Relaxed structures: In2GaAl3Sb6

In In2GaAl3Sb6, one In atom in 4 was replaced by Mg or Sn. All runs used one cell of 24 atoms, in which the atoms and the lattice relaxed.

In2GaAl3Sb6 (P2), relaxed in r2SCAN:
{"group": "P2", "cell": {"a": 6.301, "b": 6.292, "c": 9.936, "beta": 108.48}, "sites": [["Al", "1a", 0, 0, 0], ["Al", "2e", 0.3362, 0, 0.6723], ["Ga", "1c", 0.5, 0.5, 0], ["In", "2e", 0.1664, 0.5, 0.3328], ["Sb", "1b", 0, 0.2277, 0.5], ["Sb", "1d", 0.5, 0.7723, 0.5], ["Sb", "2e", 0.1792, 0.7549, 0.8406], ["Sb", "2e", 0.3386, 0.2451, 0.1594]]}

In2GaAl3Sb6 (P2), relaxed in PBEsol:
{"group": "P2", "cell": {"a": 6.278, "b": 6.264, "c": 9.889, "beta": 108.5}, "sites": [["Al", "1a", 0, 0, 0], ["Al", "2e", 0.3363, 0, 0.6726], ["Ga", "1c", 0.5, 0.5, 0], ["In", "2e", 0.1665, 0.5, 0.3331], ["Sb", "1b", 0, 0.2277, 0.5], ["Sb", "1d", 0.5, 0.7722, 0.5], ["Sb", "2e", 0.179, 0.7545, 0.8406], ["Sb", "2e", 0.3384, 0.2455, 0.1594]]}

In2GaAl3Sb6 (started in P2), relaxed in r2SCAN+D3(BJ):
{"group": "C222", "cell": {"a": 6.269, "b": 18.752, "c": 6.259}, "sites": [["Al", "2d", 0, 0, 0.5], ["Al", "4h", 0, 0.3363, 0.5], ["Ga", "2b", 0, 0.5, 0], ["In", "4g", 0, 0.1665, 0], ["Sb", "4k", 0.25, 0.25, 0.7274], ["Sb", "8l", 0.2411, 0.4203, 0.2548]]}

Mg substituting for In in In2GaAl3Sb6 (P2), 1 in 4, relaxed in r2SCAN:
24
Lattice="6.2606 -0.0245 6.3054 -6.2561 0.0178 6.3008 3.1609 -9.443 0.0062" pbc="T T T"
Sb 1.637 -1.51 1.54
Sb 1.542 -7.937 1.565
In 3.179 -6.27 3.136
In 0.009 -3.14 3.158
Ga 3.139 -0.015 3.186
Sb -1.48 -7.946 4.746
Sb 4.673 -1.533 4.732
Sb 4.771 -7.928 4.757
Sb -1.626 -1.506 4.76
Sb 1.593 -4.717 4.863
Al 6.303 -6.363 6.325
Al 0.01 -6.344 6.302
Al -3.118 -3.132 6.308
Al 3.145 -3.06 6.307
Al 0.017 -0.009 6.31
Al 6.243 -0.036 6.309
Sb -1.501 -4.692 7.731
Sb 4.696 -4.735 7.739
Sb 1.535 -7.938 7.846
Sb 1.594 -1.532 7.854
Ga 3.122 -0.043 9.441
In 3.137 -6.298 9.495
Mg 0.014 -3.152 9.47
Sb 1.544 -4.714 11.159

Mg substituting for In in In2GaAl3Sb6 (P2), 1 in 4, relaxed in PBEsol:
24
Lattice="6.2356 -0.0231 6.2766 -6.232 0.021 6.273 3.15 -9.4037 0.0025" pbc="T T T"
Sb 1.631 -1.502 1.536
Sb 1.54 -7.903 1.564
In 3.166 -6.236 3.118
In 0.009 -3.128 3.143
Ga 3.124 -0.011 3.173
Sb -1.474 -7.915 4.717
Sb 4.751 -7.889 4.729
Sb -1.619 -1.499 4.736
Sb 4.657 -1.523 4.706
Sb 1.59 -4.693 4.839
Al 0.011 -6.321 6.266
Al 6.277 -6.339 6.298
Al -3.107 -3.114 6.28
Al 3.133 -3.04 6.277
Al 0.015 -0.005 6.279
Al 6.217 -0.033 6.283
Sb -1.491 -4.671 7.692
Sb 4.677 -4.712 7.703
Sb 1.531 -7.902 7.811
Sb 1.584 -1.524 7.819
In 3.126 -6.268 9.45
Mg 0.014 -3.141 9.427
Ga 3.108 -0.043 9.396
Sb 1.54 -4.695 11.109

Mg substituting for In in In2GaAl3Sb6 (P2), 1 in 4, relaxed in r2SCAN+D3(BJ):
24
Lattice="6.2231 -0.0229 6.2737 -6.2199 0.0216 6.2705 3.1441 -9.3982 0.0017" pbc="T T T"
Sb 1.628 -1.501 1.532
Sb 1.536 -7.899 1.556
In 3.163 -6.236 3.118
In 0.008 -3.125 3.142
Ga 3.12 -0.014 3.171
Sb -1.471 -7.907 4.718
Sb 4.744 -7.89 4.729
Sb -1.617 -1.496 4.735
Sb 4.648 -1.525 4.705
Sb 1.586 -4.692 4.838
Al 0.011 -6.314 6.266
Al 6.265 -6.334 6.292
Al -3.101 -3.111 6.277
Al 3.126 -3.041 6.274
Al 0.014 -0.007 6.279
Al 6.205 -0.034 6.278
Sb -1.487 -4.664 7.688
Sb 4.668 -4.71 7.696
Sb 1.527 -7.898 7.804
Sb 1.584 -1.522 7.815
In 3.116 -6.262 9.446
Mg 0.013 -3.134 9.422
Ga 3.101 -0.039 9.394
Sb 1.533 -4.686 11.104

Sn substituting for In in In2GaAl3Sb6 (P2), 1 in 4, relaxed in r2SCAN:
24
Lattice="6.3427 -0.0041 6.3586 -6.2956 -0.0006 6.3114 3.1622 -9.4156 0.0153" pbc="T T T"
Sb 1.521 -7.937 1.558
Sb 1.632 -1.475 1.565
In 3.161 -6.321 3.19
In 0.018 -3.132 3.172
Ga -3.151 -0.014 3.166
Sb -1.505 -7.918 4.772
Sb 4.835 -7.906 4.82
Sb -1.6 -1.48 4.78
Sb 4.699 -1.491 4.802
Sb 1.6 -4.71 4.89
Al 0.02 -6.335 6.314
Al 3.183 -3.104 6.34
Al -3.132 -3.022 6.333
Al -6.287 -0.001 6.307
Al 3.177 -9.392 6.355
Al 6.349 -6.333 6.388
Sb -1.639 -4.744 7.7
Sb 4.773 -4.694 7.8
Sb 1.547 -7.888 7.892
Sb 1.662 -1.491 7.876
Ga 0.043 -9.407 9.497
In 3.209 -6.287 9.512
Sn 0.033 -3.228 9.498
Sb 1.701 -4.728 11.317

Sn substituting for In in In2GaAl3Sb6 (P2), 1 in 4, relaxed in PBEsol:
24
Lattice="6.3213 -0.005 6.333 -6.2773 -0.0009 6.2889 3.1527 -9.3657 0.0154" pbc="T T T"
Sb 1.517 -7.898 1.551
Sb 1.623 -1.465 1.563
In 3.154 -6.294 3.178
In 0.018 -3.117 3.162
Ga -3.143 -0.013 3.156
Sb -1.505 -7.873 4.754
Sb 4.82 -7.871 4.801
Sb -1.594 -1.469 4.761
Sb 4.682 -1.483 4.781
Sb 1.596 -4.69 4.867
Al 3.166 -9.343 6.333
Al 0.022 -6.305 6.291
Al 3.171 -3.089 6.313
Al -3.122 -2.997 6.312
Al -6.269 -0.002 6.283
Al 6.325 -6.304 6.364
Sb -1.634 -4.721 7.674
Sb 4.756 -4.669 7.772
Sb 1.657 -1.481 7.844
Sb 1.542 -7.847 7.865
Ga 0.042 -9.359 9.461
In 3.195 -6.25 9.476
Sn 0.032 -3.209 9.459
Sb 1.689 -4.703 11.274

Sn substituting for In in In2GaAl3Sb6 (P2), 1 in 4, relaxed in r2SCAN+D3(BJ):
24
Lattice="6.3134 -0.0038 6.3288 -6.2635 -0.0018 6.2788 3.1457 -9.3629 0.0167" pbc="T T T"
Sb 1.511 -7.895 1.55
Sb 1.622 -1.462 1.562
In 3.146 -6.288 3.175
In 0.019 -3.118 3.157
Sb -1.498 -7.876 4.747
Sb 4.814 -7.862 4.798
Sb -1.589 -1.469 4.755
Sb 4.679 -1.485 4.777
Sb 1.594 -4.685 4.868
Al 3.163 -9.339 6.326
Al 0.02 -6.302 6.283
Al 3.168 -3.085 6.308
Al -3.114 -2.998 6.303
Al -6.257 -0.003 6.272
Al 6.32 -6.296 6.358
Sb -1.635 -4.719 7.658
Sb 4.751 -4.665 7.761
Sb 1.653 -1.484 7.838
Sb 1.54 -7.843 7.856
Sn 0.035 -3.219 9.45
Ga 0.045 -9.356 9.452
In 3.196 -6.25 9.467
Ga 3.177 -0.022 9.476
Sb 1.698 -4.7 11.267
